Relaxed structures: HfO2

A uniaxial stress strained HfO2 along [001]. Positive strain is tensile. The atoms and the rest of the lattice relaxed, so that the only stress is the imposed one.

HfO2 (P42/nmc), -2.4% uniaxial strain along [001], relaxed in PBEsol (Quantum ESPRESSO):
{"group": "P4_2/nmc", "origin": 2, "cell": {"a": 3.575, "c": 5.021}, "sites": [["Hf", "2b", 0.25, 0.75, 0.75], ["O", "4d", 0.25, 0.25, 0.4611]]}

HfO2 (P42/nmc), -1.2% uniaxial strain along [001], relaxed in PBEsol (Quantum ESPRESSO):
{"group": "P4_2/nmc", "origin": 2, "cell": {"a": 3.57, "c": 5.083}, "sites": [["Hf", "2b", 0.25, 0.75, 0.75], ["O", "4d", 0.25, 0.25, 0.4572]]}

HfO2 (P42/nmc), +1.2% uniaxial strain along [001], relaxed in PBEsol (Quantum ESPRESSO):
{"group": "P4_2/nmc", "origin": 2, "cell": {"a": 3.56, "c": 5.206}, "sites": [["Hf", "2b", 0.25, 0.75, 0.75], ["O", "4d", 0.25, 0.25, 0.4498]]}

HfO2 (P42/nmc), +2.4% uniaxial strain along [001], relaxed in PBEsol (Quantum ESPRESSO):
{"group": "P4_2/nmc", "origin": 2, "cell": {"a": 3.556, "c": 5.268}, "sites": [["Hf", "2b", 0.25, 0.75, 0.75], ["O", "4d", 0.25, 0.25, 0.4463]]}

HfO2 (P42/nmc), +2.4% uniaxial strain along [001], other dimensions held, relaxed in PBEsol (Quantum ESPRESSO):
{"group": "P4_2/nmc", "origin": 2, "cell": {"a": 3.565, "c": 5.268}, "sites": [["Hf", "2b", 0.25, 0.75, 0.75], ["O", "4d", 0.25, 0.25, 0.4457]]}
